Relaxed structures from a DFT study of interstitial Mo in C (Fd-3m)

They can include metastable forms and reference structures, such as a clean host or a free molecule. Learned potentials proposed many of the starting structures, and made any amorphous part.

A periodic cell (C128Mo, charge +1, atomic moments summing to 0.8 μB), relaxed in HSE06:
129
Lattice="7.1195 -7.1195 0 7.1195 0 7.1195 0 -7.1195 7.1195" pbc="T T T"
C 6.691 -5.766 1.317
C 1.292 -0.398 1.343
C 4.137 -4.151 1.492
C 2.913 -2.039 1.597
C 7.526 -8.428 2.226
C 5.753 -6.639 2.204
C 2.128 -3.092 2.303
C 3.758 -5.049 2.384
C 6.65 -7.529 3.098
C 4.848 -5.786 3.124
C 8.446 -5.763 3.103
C 6.69 -3.976 3.105
C 1.271 -2.204 3.147
C 4.896 -2.217 3.103
C 3.105 -0.4 3.143
C 2.998 -4.011 3.206
C 7.543 -10.218 4.003
C 5.776 -8.427 3.98
C 9.323 -8.434 4.01
C 3.989 -6.669 4.009
C 7.547 -6.65 3.99
C 5.753 -4.865 3.977
C 3.983 -3.116 4.001
C 2.162 -4.897 4.054
C 6.697 -9.32 4.85
C 4.891 -7.52 4.86
C 8.444 -7.545 4.885
C 3.097 -5.781 4.908
C 6.65 -5.758 4.869
C 10.225 -5.802 4.86
C 1.317 -3.993 4.902
C 4.877 -3.99 4.886
C 8.412 -4.003 4.858
C 3.106 -2.208 4.888
C 6.664 -2.217 4.893
C 4.886 -0.434 4.894
C 5.854 -10.203 5.724
C 4.052 -8.396 5.736
C 7.586 -12.004 5.762
C 9.342 -10.219 5.777
C 7.57 -8.428 5.768
C 11.113 -8.44 5.78
C 2.218 -6.674 5.793
C 9.324 -6.67 5.774
C 5.777 -6.641 5.767
C 3.991 -4.882 5.782
C 7.526 -4.886 5.768
C 5.766 -3.102 5.779
C 5.147 -9.157 6.498
C 10.033 -4.258 6.501
C 6.753 -11.107 6.611
C 8.47 -9.319 6.659
C 3.123 -7.545 6.688
C 6.697 -7.511 6.66
C 10.226 -7.549 6.668
C 1.338 -5.775 6.673
C 4.886 -5.765 6.667
C 8.39 -5.808 6.664
C 12.015 -5.763 6.677
C 3.11 -3.989 6.669
C 6.65 -3.993 6.667
C 4.882 -2.21 6.669
C 8.426 -2.229 6.689
C 6.664 -0.434 6.676
Mo 3.776 -10.012 7.353
C 5.917 -11.999 7.482
C 7.603 -10.203 7.543
C 5.853 -8.382 7.544
C 7.553 -13.776 7.563
C 9.344 -11.999 7.559
C 11.114 -10.22 7.559
C 2.165 -8.398 7.607
C 9.342 -8.437 7.558
C 12.885 -8.439 7.561
C 4.001 -6.654 7.566
C 7.543 -6.663 7.558
C 11.103 -6.662 7.575
C 9.247 -4.963 7.553
C 5.767 -4.881 7.561
C 7.532 -3.108 7.568
C 5.332 -10.917 8.256
C 8.465 -11.104 8.444
C 6.753 -9.27 8.446
C 10.229 -9.329 8.448
C 4.89 -7.543 8.447
C 11.997 -7.547 8.45
C 4.882 -3.99 8.45
C 8.437 -7.562 8.453
C 10.116 -5.869 8.472
C 3.109 -5.766 8.452
C 6.655 -5.773 8.451
C 8.414 -3.998 8.458
C 6.65 -2.208 8.453
C 9.331 -13.766 9.345
C 7.569 -11.993 9.333
C 11.115 -12 9.34
C 9.344 -10.219 9.34
C 12.886 -10.221 9.34
C 5.917 -10.14 9.336
C 7.585 -8.422 9.344
C 11.111 -8.443 9.341
C 5.772 -6.661 9.345
C 7.534 -4.89 9.349
C 3.987 -8.398 9.397
C 9.28 -6.716 9.356
C 10.229 -11.112 10.226
C 8.457 -9.333 10.234
C 12.005 -9.328 10.224
C 6.665 -7.556 10.234
C 10.216 -7.569 10.241
C 4.884 -5.772 10.232
C 8.416 -5.789 10.248
C 6.655 -3.991 10.233
C 11.113 -13.782 11.122
C 9.331 -12.006 11.107
C 12.892 -12.005 11.121
C 7.553 -10.223 11.115
C 11.121 -10.226 11.114
C 9.338 -8.454 11.134
C 5.774 -8.446 11.125
C 7.54 -6.673 11.133
C 12.01 -11.106 12.003
C 10.243 -9.348 12.005
C 8.447 -7.563 12.023
C 6.666 -5.774 12.015
C 12.893 -13.785 12.906
C 11.107 -12.057 12.859
C 9.285 -10.266 12.859
C 7.551 -8.448 12.908

A periodic cell (C128Mo), relaxed in HSE06:
129
Lattice="7.1195 -7.1195 0 7.1195 0 7.1195 0 -7.1195 7.1195" pbc="T T T"
C 6.701 -5.77 1.314
C 1.286 -0.395 1.334
C 4.166 -4.162 1.502
C 2.897 -2.023 1.566
C 7.525 -8.426 2.224
C 5.753 -6.636 2.205
C 2.131 -3.09 2.292
C 3.747 -5.053 2.392
C 6.648 -7.53 3.1
C 4.842 -5.788 3.128
C 8.449 -5.764 3.103
C 6.701 -3.975 3.109
C 1.273 -2.206 3.142
C 4.897 -2.226 3.089
C 3.108 -0.403 3.137
C 2.997 -4.022 3.203
C 7.544 -10.216 4.001
C 5.774 -8.429 3.985
C 9.324 -8.434 4.005
C 3.988 -6.673 4.013
C 7.547 -6.65 3.99
C 5.753 -4.865 3.976
C 3.983 -3.12 3.992
C 2.158 -4.895 4.054
C 6.696 -9.323 4.852
C 4.882 -7.53 4.87
C 8.445 -7.544 4.884
C 3.093 -5.782 4.908
C 6.647 -5.76 4.87
C 10.227 -5.797 4.862
C 1.317 -3.994 4.9
C 4.876 -3.991 4.883
C 8.405 -3.994 4.854
C 3.109 -2.209 4.882
C 6.66 -2.216 4.889
C 4.884 -0.431 4.891
C 5.853 -10.202 5.727
C 7.588 -12.001 5.759
C 9.344 -10.218 5.773
C 4.042 -8.41 5.75
C 7.571 -8.428 5.768
C 11.112 -8.437 5.777
C 2.217 -6.675 5.794
C 9.325 -6.665 5.774
C 5.774 -6.645 5.768
C 3.991 -4.883 5.78
C 7.524 -4.884 5.766
C 5.763 -3.101 5.776
C 5.137 -9.17 6.511
C 10.015 -4.226 6.482
C 6.761 -11.108 6.609
C 8.475 -9.317 6.657
C 3.115 -7.551 6.689
C 6.696 -7.513 6.662
C 10.228 -7.542 6.668
C 1.338 -5.775 6.671
C 4.883 -5.767 6.667
C 8.392 -5.802 6.665
C 12.016 -5.749 6.685
C 3.111 -3.989 6.667
C 6.648 -3.992 6.665
C 4.881 -2.208 6.667
C 8.422 -2.225 6.684
C 6.66 -0.43 6.675
Mo 3.823 -10.082 7.42
C 5.943 -11.997 7.488
C 7.61 -10.201 7.541
C 5.853 -8.387 7.543
C 7.553 -13.775 7.564
C 9.345 -12 7.558
C 11.114 -10.218 7.558
C 2.153 -8.394 7.605
C 9.344 -8.433 7.558
C 12.883 -8.436 7.56
C 3.998 -6.658 7.564
C 7.544 -6.661 7.556
C 11.103 -6.652 7.58
C 9.25 -4.952 7.55
C 5.765 -4.881 7.559
C 7.53 -3.105 7.565
C 5.376 -10.95 8.291
C 8.469 -11.104 8.444
C 6.761 -9.27 8.448
C 10.23 -9.327 8.448
C 4.889 -7.546 8.444
C 11.996 -7.543 8.45
C 6.654 -5.773 8.45
C 4.881 -3.99 8.449
C 8.437 -7.56 8.453
C 10.116 -5.863 8.482
C 3.11 -5.768 8.45
C 8.412 -3.995 8.455
C 6.648 -2.206 8.451
C 9.33 -13.768 9.343
C 7.575 -11.995 9.335
C 11.114 -12 9.34
C 9.345 -10.218 9.339
C 12.885 -10.219 9.34
C 5.943 -10.148 9.337
C 7.588 -8.419 9.341
C 11.11 -8.44 9.342
C 5.77 -6.662 9.342
C 7.532 -4.888 9.347
C 3.982 -8.405 9.383
C 9.278 -6.715 9.354
C 10.229 -11.111 10.227
C 8.457 -9.331 10.234
C 12.003 -9.327 10.226
C 6.664 -7.556 10.231
C 10.213 -7.568 10.242
C 4.884 -5.771 10.231
C 8.412 -5.788 10.248
C 6.654 -3.99 10.232
C 11.11 -13.78 11.12
C 9.33 -12.003 11.107
C 12.89 -12.002 11.122
C 7.552 -10.224 11.115
C 11.118 -10.224 11.117
C 9.337 -8.454 11.134
C 5.769 -8.448 11.119
C 7.537 -6.672 11.132
C 12.009 -11.104 12.006
C 10.235 -9.35 12.01
C 8.443 -7.562 12.022
C 6.664 -5.772 12.015
C 12.889 -13.779 12.907
C 11.101 -12.043 12.864
C 9.271 -10.266 12.852
C 7.545 -8.446 12.906

A periodic cell (C128Mo, charge -1, atomic moments summing to 0.7 μB), relaxed in HSE06:
129
Lattice="7.1195 -7.1195 0 7.1195 0 7.1195 0 -7.1195 7.1195" pbc="T T T"
C 6.706 -5.775 1.313
C 1.292 -0.401 1.331
C 4.153 -4.151 1.492
C 2.886 -2.054 1.549
C 7.526 -8.427 2.224
C 5.754 -6.635 2.204
C 2.125 -3.089 2.288
C 3.746 -5.047 2.386
C 6.648 -7.531 3.098
C 4.84 -5.78 3.12
C 8.451 -5.766 3.106
C 6.706 -3.974 3.115
C 1.272 -2.211 3.144
C 4.893 -2.229 3.086
C 3.107 -0.409 3.136
C 2.994 -4.023 3.199
C 7.544 -10.217 3.998
C 5.775 -8.427 3.982
C 9.322 -8.437 4.005
C 3.99 -6.664 4.004
C 7.547 -6.651 3.991
C 5.754 -4.864 3.975
C 3.981 -3.122 3.99
C 2.157 -4.894 4.053
C 6.699 -9.329 4.848
C 4.883 -7.518 4.858
C 8.445 -7.546 4.886
C 3.093 -5.782 4.906
C 6.648 -5.758 4.87
C 10.227 -5.796 4.868
C 1.316 -3.995 4.899
C 4.875 -3.991 4.882
C 8.412 -3.991 4.86
C 3.107 -2.21 4.882
C 6.659 -2.216 4.889
C 4.882 -0.432 4.891
C 5.854 -10.204 5.721
C 4.047 -8.399 5.738
C 7.588 -12.001 5.76
C 9.342 -10.219 5.773
C 7.569 -8.43 5.769
C 11.11 -8.438 5.778
C 2.218 -6.677 5.793
C 9.322 -6.665 5.777
C 5.775 -6.642 5.767
C 3.99 -4.884 5.78
C 7.526 -4.885 5.767
C 5.763 -3.102 5.776
C 5.179 -9.112 6.45
C 10.007 -4.207 6.514
C 6.759 -11.11 6.608
C 8.474 -9.318 6.658
C 3.117 -7.559 6.686
C 6.699 -7.508 6.669
C 10.227 -7.542 6.669
C 1.339 -5.777 6.67
C 4.882 -5.768 6.667
C 8.391 -5.804 6.669
C 12.013 -5.745 6.688
C 3.11 -3.99 6.667
C 6.649 -3.993 6.667
C 4.88 -2.208 6.667
C 8.422 -2.226 6.685
C 6.659 -0.43 6.675
Mo 3.901 -10.056 7.399
C 5.947 -12.001 7.493
C 7.608 -10.202 7.541
C 5.854 -8.381 7.543
C 9.244 -4.947 7.548
C 7.556 -13.78 7.565
C 9.345 -12.002 7.558
C 11.113 -10.219 7.559
C 2.153 -8.407 7.604
C 9.342 -8.433 7.558
C 12.882 -8.436 7.561
C 3.997 -6.663 7.563
C 7.544 -6.658 7.557
C 11.1 -6.65 7.581
C 5.763 -4.882 7.56
C 7.531 -3.107 7.566
C 5.389 -10.965 8.307
C 8.468 -11.104 8.444
C 6.76 -9.269 8.45
C 10.229 -9.327 8.449
C 4.885 -7.554 8.445
C 11.995 -7.542 8.45
C 8.435 -7.559 8.454
C 10.113 -5.859 8.483
C 3.109 -5.772 8.451
C 6.65 -5.775 8.451
C 4.88 -3.991 8.45
C 8.409 -3.998 8.458
C 6.649 -2.207 8.452
C 9.331 -13.772 9.343
C 7.578 -11.997 9.337
C 11.113 -12.002 9.341
C 5.948 -10.153 9.342
C 9.345 -10.218 9.341
C 12.883 -10.22 9.341
C 7.588 -8.42 9.341
C 11.109 -8.44 9.343
C 5.764 -6.666 9.344
C 7.526 -4.889 9.348
C 3.968 -8.416 9.378
C 9.276 -6.713 9.354
C 10.229 -11.112 10.231
C 8.458 -9.33 10.236
C 12.001 -9.327 10.227
C 6.661 -7.557 10.232
C 10.212 -7.566 10.241
C 4.881 -5.774 10.233
C 8.409 -5.788 10.248
C 6.65 -3.992 10.235
C 11.105 -13.782 11.122
C 9.331 -12.003 11.112
C 12.884 -12.004 11.125
C 7.557 -10.225 11.12
C 11.117 -10.223 11.122
C 5.765 -8.45 11.118
C 9.338 -8.453 11.136
C 7.534 -6.673 11.133
C 12.004 -11.105 12.013
C 10.237 -9.346 12.017
C 8.441 -7.563 12.022
C 6.661 -5.773 12.016
C 12.885 -13.777 12.91
C 11.088 -12.037 12.876
C 9.272 -10.264 12.866
C 7.542 -8.448 12.907

A periodic cell (C128Mo, charge -2), relaxed in HSE06:
129
Lattice="7.1195 -7.1195 0 7.1195 0 7.1195 0 -7.1195 7.1195" pbc="T T T"
C 1.338 -0.45 1.347
C 6.68 -5.781 1.357
C 4.907 -4.002 1.364
C 3.126 -2.222 1.361
C 7.552 -8.444 2.242
C 5.762 -6.672 2.226
C 3.989 -4.893 2.244
C 2.221 -3.078 2.285
C 6.666 -7.58 3.097
C 4.84 -5.788 3.104
C 8.473 -5.783 3.122
C 3.113 -3.996 3.147
C 6.659 -3.995 3.108
C 1.338 -2.216 3.134
C 4.903 -2.231 3.128
C 3.145 -0.466 3.093
C 7.563 -10.22 4.032
C 5.773 -8.455 4.02
C 9.351 -8.481 3.981
C 3.977 -6.687 4.024
C 7.537 -6.718 3.967
C 5.717 -4.959 3.966
C 2.221 -4.89 4.034
C 4.008 -3.119 4.03
C 10.445 -5.9 4.747
C 8.478 -7.609 4.823
C 6.508 -5.974 4.765
C 6.679 -9.328 4.917
C 4.86 -7.596 4.922
C 3.105 -5.787 4.92
C 1.334 -3.996 4.919
C 4.876 -4.019 4.934
C 3.117 -2.224 4.905
C 6.656 -2.186 4.892
C 4.929 -0.458 4.891
C 9.162 -4.374 5.186
Mo 7.383 -4.429 5.388
C 9.495 -6.762 5.532
C 7.568 -12.01 5.807
C 5.796 -10.225 5.806
C 9.342 -10.224 5.803
C 3.997 -8.467 5.802
C 7.584 -8.429 5.79
C 11.113 -8.432 5.795
C 2.22 -6.68 5.806
C 5.747 -6.709 5.78
C 8.805 -5.604 5.835
C 3.993 -4.896 5.812
C 5.698 -3.046 5.865
C 10.227 -7.53 6.643
C 6.684 -11.116 6.696
C 4.912 -9.335 6.701
C 8.455 -9.324 6.686
C 3.112 -7.572 6.692
C 6.695 -7.523 6.681
C 1.336 -5.784 6.696
C 4.89 -5.778 6.692
C 12.048 -5.789 6.694
C 3.105 -3.996 6.697
C 4.843 -2.172 6.698
C 8.45 -2.247 6.695
C 6.681 -0.447 6.695
C 10.321 -3.993 6.794
C 6.485 -3.835 6.905
C 8.252 -5.484 7.038
C 7.565 -13.793 7.585
C 5.799 -12.011 7.589
C 9.341 -12.009 7.584
C 4.049 -10.226 7.627
C 7.571 -10.222 7.58
C 11.094 -10.211 7.593
C 2.221 -8.463 7.58
C 5.808 -8.436 7.57
C 9.328 -8.411 7.561
C 12.881 -8.426 7.59
C 4.003 -6.674 7.576
C 7.538 -6.613 7.634
C 11.099 -6.643 7.564
C 5.729 -4.86 7.632
C 9.328 -4.794 7.741
C 7.525 -3.058 7.65
C 8.456 -11.117 8.473
C 6.682 -9.333 8.468
C 10.212 -9.319 8.468
C 4.91 -7.557 8.461
C 8.441 -7.533 8.469
C 11.99 -7.544 8.462
C 3.118 -5.784 8.465
C 6.645 -5.764 8.509
C 10.219 -5.757 8.498
C 4.857 -3.995 8.499
C 6.661 -2.179 8.505
C 8.45 -3.927 8.565
C 9.349 -13.804 9.343
C 5.777 -10.239 9.346
C 4.017 -8.461 9.343
C 7.577 -8.433 9.349
C 7.569 -12.007 9.366
C 11.13 -12.004 9.351
C 9.338 -10.223 9.362
C 12.889 -10.22 9.377
C 11.108 -8.444 9.363
C 5.797 -6.661 9.357
C 9.335 -6.666 9.373
C 7.553 -4.869 9.398
C 10.271 -11.121 10.218
C 8.439 -9.337 10.246
C 6.683 -7.559 10.248
C 4.938 -5.79 10.218
C 12.009 -9.339 10.258
C 10.215 -7.57 10.262
C 8.449 -5.775 10.267
C 6.67 -3.989 10.271
C 9.529 -12.088 11.049
C 7.469 -10.128 11.037
C 11.245 -13.856 11.051
C 12.916 -12.012 11.143
C 11.134 -10.236 11.142
C 5.785 -8.448 11.141
C 7.569 -6.675 11.148
C 9.335 -8.475 11.152
C 12.036 -11.124 12.039
C 10.252 -9.359 12.049
C 8.455 -7.573 12.039
C 6.686 -5.784 12.035
C 12.923 -13.802 12.921
C 11.195 -12.046 12.925
C 7.563 -8.462 12.922
C 9.486 -10.264 12.993

A periodic cell (C128Mo, charge -4), relaxed in HSE06:
129
Lattice="7.1195 -7.1195 0 7.1195 0 7.1195 0 -7.1195 7.1195" pbc="T T T"
C 4.903 -4.004 1.338
C 3.13 -2.24 1.309
C 1.36 -0.432 1.345
C 6.706 -5.772 1.366
C 7.575 -8.447 2.222
C 5.788 -6.676 2.239
C 4.004 -4.895 2.228
C 2.233 -3.115 2.212
C 6.679 -7.558 3.118
C 4.898 -5.786 3.118
C 8.45 -5.78 3.112
C 3.124 -4.008 3.11
C 6.675 -4.005 3.114
C 4.907 -2.256 3.082
C 1.349 -2.223 3.109
C 3.037 -0.527 3.073
C 7.611 -10.19 3.97
C 9.309 -8.489 3.991
C 5.791 -8.447 4.002
C 10.975 -7.13 4.035
C 4.005 -6.676 4.007
C 7.56 -6.676 4.004
C 2.233 -4.893 3.997
C 5.782 -4.896 4.005
C 4.002 -3.129 3.998
C 4.757 -0.744 4.753
C 6.704 -9.322 4.889
C 4.897 -7.565 4.894
C 8.43 -7.583 4.894
C 3.116 -5.785 4.893
C 6.672 -5.783 4.894
C 1.359 -3.986 4.89
C 4.896 -4.009 4.891
C 8.424 -3.976 4.881
C 3.096 -2.268 4.905
C 6.676 -2.228 4.885
C 9.938 -5.657 5.03
C 7.582 -11.991 5.746
C 5.819 -10.224 5.74
C 9.344 -10.246 5.778
C 4.006 -8.459 5.784
C 7.562 -8.452 5.777
C 11.115 -8.541 5.805
C 2.221 -6.674 5.782
C 5.781 -6.676 5.784
C 9.257 -6.7 5.797
C 4.004 -4.898 5.784
C 7.55 -4.891 5.785
C 5.783 -3.119 5.782
C 10.661 -4.897 5.891
C 12.862 -6.815 6.252
C 6.681 -11.129 6.659
C 4.897 -9.363 6.657
C 8.46 -9.344 6.67
C 3.118 -7.563 6.672
C 6.671 -7.569 6.674
C 10.242 -7.56 6.67
C 1.333 -5.788 6.666
C 4.897 -5.784 6.674
C 8.415 -5.797 6.696
C 3.117 -4.01 6.678
C 6.673 -4.001 6.665
C 10.153 -3.963 6.747
C 4.896 -2.252 6.691
C 8.439 -2.2 6.659
C 6.715 -0.519 6.757
C 12.146 -5.921 6.978
C 7.598 -13.809 7.591
C 5.81 -11.999 7.618
C 9.349 -12.022 7.569
C 3.999 -10.247 7.558
C 7.568 -10.237 7.556
C 11.131 -10.237 7.564
C 2.226 -8.452 7.559
C 5.777 -8.459 7.56
C 9.348 -8.451 7.56
C 12.916 -8.489 7.597
C 4.006 -6.675 7.568
C 7.552 -6.671 7.564
C 5.787 -4.889 7.555
C 9.311 -4.883 7.599
C 7.564 -3.103 7.555
C 11.1 -6.684 7.653
C 6.676 -9.349 8.448
C 6.695 -5.782 8.431
C 4.9 -3.979 8.431
C 8.461 -4.002 8.44
C 6.679 -2.213 8.45
C 8.462 -11.126 8.457
C 10.239 -9.343 8.454
C 4.892 -7.558 8.459
C 8.456 -7.562 8.451
C 12.003 -7.584 8.497
C 3.137 -5.786 8.472
C 10.218 -5.784 8.483
C 11.168 -11.986 9.335
C 5.777 -10.249 9.332
C 9.353 -10.234 9.347
C 12.937 -10.188 9.3
C 3.989 -8.484 9.308
C 7.562 -8.448 9.34
C 9.345 -6.669 9.345
C 5.809 -6.638 9.329
C 7.608 -4.861 9.294
C 9.348 -13.8 9.353
C 7.575 -12.02 9.357
C 11.129 -8.457 9.356
C 5.115 -5.572 10.096
C 6.811 -3.869 10.098
C 10.253 -11.126 10.241
C 8.454 -9.34 10.234
C 12.018 -9.323 10.216
C 10.233 -7.566 10.239
C 6.672 -7.55 10.231
C 8.479 -5.781 10.205
C 13.135 -11.788 10.898
C 9.291 -11.994 11.106
C 7.55 -10.225 11.128
C 11.163 -10.224 11.104
C 5.798 -8.505 11.096
C 9.341 -8.451 11.131
C 7.577 -6.632 11.091
C 12.239 -10.985 11.803
C 6.823 -5.573 11.798
C 10.244 -9.352 12.019
C 8.439 -7.547 12.011
Mo 11.942 -12.985 12.092
C 9.314 -10.199 12.918
C 7.55 -8.447 12.907

A periodic cell (C128Mo, charge -3, atomic moments summing to 0.6 μB), relaxed in HSE06:
129
Lattice="7.1195 -7.1195 0 7.1195 0 7.1195 0 -7.1195 7.1195" pbc="T T T"
C 4.904 -4.004 1.334
C 3.127 -2.25 1.313
C 6.718 -5.774 1.374
C 1.365 -0.448 1.357
C 7.571 -8.459 2.226
C 5.796 -6.674 2.232
C 4.008 -4.898 2.222
C 2.225 -3.129 2.219
C 6.68 -7.561 3.115
C 4.9 -5.787 3.114
C 8.455 -5.782 3.118
C 3.117 -4.018 3.111
C 6.677 -4.006 3.114
C 4.902 -2.263 3.084
C 1.333 -2.246 3.115
C 3.043 -0.532 3.056
C 7.588 -10.226 3.992
C 9.301 -8.498 3.991
C 5.784 -8.444 3.994
C 11.028 -7.114 3.971
C 4.006 -6.674 4.003
C 7.561 -6.678 4.004
C 2.227 -4.9 4.009
C 5.784 -4.899 4.003
C 3.999 -3.136 3.997
C 4.769 -0.711 4.761
C 6.693 -9.33 4.887
C 4.897 -7.564 4.891
C 8.428 -7.589 4.891
C 3.12 -5.789 4.897
C 6.672 -5.786 4.893
C 1.347 -4.007 4.901
C 4.894 -4.013 4.89
C 8.426 -3.98 4.884
C 3.091 -2.266 4.899
C 6.679 -2.24 4.889
C 9.958 -5.662 5.041
C 5.799 -10.221 5.726
C 7.629 -11.999 5.826
C 9.337 -10.249 5.781
C 4.004 -8.457 5.78
C 7.557 -8.456 5.776
C 11.109 -8.522 5.791
C 2.24 -6.681 5.796
C 5.78 -6.676 5.782
C 9.267 -6.706 5.793
C 4.005 -4.898 5.783
C 7.55 -4.894 5.784
C 5.783 -3.123 5.78
C 10.673 -4.966 5.961
C 6.692 -11.111 6.67
C 4.893 -9.359 6.652
C 8.458 -9.338 6.671
C 3.126 -7.569 6.677
C 6.668 -7.568 6.673
C 10.252 -7.559 6.655
C 1.382 -5.778 6.712
C 4.895 -5.785 6.672
C 8.416 -5.801 6.695
C 3.117 -4.005 6.674
C 6.672 -4.007 6.668
C 10.16 -3.961 6.737
C 4.894 -2.238 6.672
C 8.453 -2.228 6.671
C 6.748 -0.546 6.754
C 12.249 -5.881 6.884
C 11.125 -10.218 7.544
C 7.619 -13.817 7.616
C 5.834 -11.983 7.621
C 9.36 -12.016 7.58
C 4.001 -10.247 7.555
C 7.566 -10.22 7.562
C 2.232 -8.463 7.565
C 5.775 -8.456 7.559
C 12.914 -8.481 7.577
C 9.35 -8.439 7.557
C 4.004 -6.673 7.566
C 7.549 -6.669 7.567
C 11.174 -6.683 7.581
C 5.78 -4.886 7.552
C 9.309 -4.885 7.598
C 7.564 -3.12 7.564
C 10.234 -9.329 8.443
C 6.686 -5.783 8.439
C 4.881 -3.963 8.406
C 6.678 -2.217 8.44
C 8.458 -11.116 8.457
C 6.672 -9.337 8.454
C 4.889 -7.557 8.456
C 8.452 -7.555 8.455
C 12.022 -7.576 8.467
C 3.116 -5.777 8.452
C 10.244 -5.781 8.454
C 8.446 -4.019 8.465
C 11.093 -11.964 9.273
C 5.78 -10.247 9.332
C 9.332 -10.215 9.337
C 12.922 -10.187 9.296
C 3.989 -8.492 9.307
C 11.127 -8.435 9.33
C 9.343 -6.669 9.35
C 5.788 -6.624 9.326
C 7.583 -4.889 9.333
C 9.347 -13.8 9.351
C 7.581 -12.016 9.362
C 7.553 -8.434 9.351
C 4.996 -5.54 10.009
C 10.217 -11.101 10.219
C 8.445 -9.331 10.234
C 11.999 -9.3 10.198
C 10.235 -7.56 10.232
C 6.773 -3.932 10.152
C 6.657 -7.543 10.26
C 8.45 -5.787 10.253
C 12.846 -11.696 10.8
C 9.294 -11.991 11.112
C 7.551 -10.228 11.126
C 11.093 -10.165 11.081
C 5.791 -8.518 11.103
C 9.347 -8.455 11.129
C 7.583 -6.693 11.185
C 12.135 -10.908 11.761
Mo 11.985 -12.895 11.999
C 10.225 -9.333 12.009
C 8.478 -7.588 12.022
C 6.886 -5.911 12.254
C 9.32 -10.206 12.912
C 7.58 -8.487 12.915
C 13.208 -13.743 13.229

A periodic cell (C128Mo, charge -2, atomic moments summing to 1.2 μB), relaxed in HSE06:
129
Lattice="7.1195 -7.1195 0 7.1195 0 7.1195 0 -7.1195 7.1195" pbc="T T T"
C 4.905 -4.004 1.332
C 3.127 -2.249 1.311
C 6.719 -5.774 1.375
C 1.361 -0.449 1.354
C 7.57 -8.459 2.227
C 5.796 -6.674 2.232
C 4.011 -4.898 2.221
C 2.229 -3.128 2.22
C 3.046 -0.537 3.042
C 6.679 -7.562 3.115
C 4.9 -5.787 3.114
C 8.449 -5.783 3.114
C 3.119 -4.019 3.112
C 6.676 -4.007 3.113
C 4.903 -2.266 3.084
C 1.334 -2.243 3.115
C 3.94 -0.007 3.937
C 7.59 -10.225 3.996
C 9.307 -8.497 3.992
C 5.785 -8.444 3.996
C 4.006 -6.674 4.003
C 7.56 -6.678 4.004
C 2.228 -4.9 4.01
C 5.784 -4.899 4.003
C 4 -3.136 3.997
C 4.767 -0.722 4.764
C 6.696 -9.327 4.888
C 4.897 -7.563 4.892
C 8.436 -7.583 4.892
C 3.121 -5.789 4.898
C 6.671 -5.787 4.894
C 1.349 -4.005 4.902
C 4.894 -4.014 4.891
C 8.417 -3.98 4.883
C 3.09 -2.268 4.9
C 6.678 -2.242 4.89
C 9.947 -5.667 5.02
C 5.803 -10.213 5.734
C 7.629 -11.993 5.827
C 9.337 -10.248 5.783
C 4.004 -8.455 5.779
C 7.562 -8.452 5.778
C 11.104 -8.525 5.795
C 2.24 -6.679 5.797
C 5.781 -6.675 5.783
C 9.269 -6.698 5.801
C 4.005 -4.898 5.785
C 7.548 -4.894 5.785
C 5.781 -3.123 5.781
C 10.679 -4.867 5.86
C 6.691 -11.11 6.672
C 4.895 -9.353 6.653
C 8.459 -9.337 6.672
C 3.126 -7.568 6.677
C 6.671 -7.565 6.674
C 10.251 -7.559 6.661
C 1.381 -5.778 6.713
C 4.895 -5.785 6.673
C 8.418 -5.799 6.698
C 3.117 -4.006 6.675
C 6.669 -4.007 6.67
C 10.155 -3.943 6.733
C 4.891 -2.24 6.675
C 8.451 -2.227 6.672
C 6.75 -0.556 6.75
C 12.26 -5.897 6.894
C 11.123 -10.221 7.547
C 7.618 -13.816 7.614
C 5.835 -11.986 7.622
C 9.36 -12.015 7.579
C 4.004 -10.241 7.552
C 7.566 -10.219 7.563
C 2.232 -8.462 7.564
C 5.779 -8.453 7.559
C 12.913 -8.485 7.579
C 9.348 -8.441 7.561
C 4.004 -6.673 7.566
C 7.551 -6.668 7.57
C 11.176 -6.69 7.585
C 5.78 -4.886 7.555
C 9.314 -4.889 7.595
C 7.564 -3.121 7.565
C 10.233 -9.331 8.446
C 6.688 -5.782 8.441
C 4.88 -3.967 8.412
C 6.678 -2.222 8.447
C 8.457 -11.116 8.456
C 6.673 -9.336 8.454
C 4.891 -7.557 8.454
C 8.452 -7.556 8.457
C 12.021 -7.58 8.469
C 3.114 -5.778 8.452
C 10.249 -5.783 8.452
C 8.452 -4.017 8.464
C 9.346 -13.8 9.347
C 11.088 -11.967 9.279
C 5.781 -10.248 9.33
C 9.331 -10.216 9.338
C 12.919 -10.193 9.303
C 3.993 -8.496 9.302
C 11.127 -8.439 9.334
C 9.345 -6.67 9.349
C 5.792 -6.625 9.324
C 7.586 -4.891 9.337
C 7.579 -12.015 9.36
C 7.552 -8.434 9.352
C 4.993 -5.55 10.015
C 10.211 -11.103 10.22
C 8.444 -9.331 10.234
C 12.002 -9.303 10.2
C 10.235 -7.56 10.232
C 6.772 -3.94 10.169
C 6.659 -7.543 10.261
C 8.454 -5.788 10.254
C 12.838 -11.714 10.817
C 9.274 -11.991 11.106
C 7.548 -10.228 11.125
C 11.09 -10.164 11.082
C 5.793 -8.524 11.102
C 9.345 -8.452 11.128
C 7.586 -6.694 11.184
C 12.117 -10.91 11.786
Mo 11.976 -12.914 12.011
C 10.221 -9.329 12.009
C 8.478 -7.587 12.024
C 6.883 -5.901 12.251
C 9.31 -10.202 12.911
C 7.581 -8.489 12.914
C 13.215 -13.75 13.22
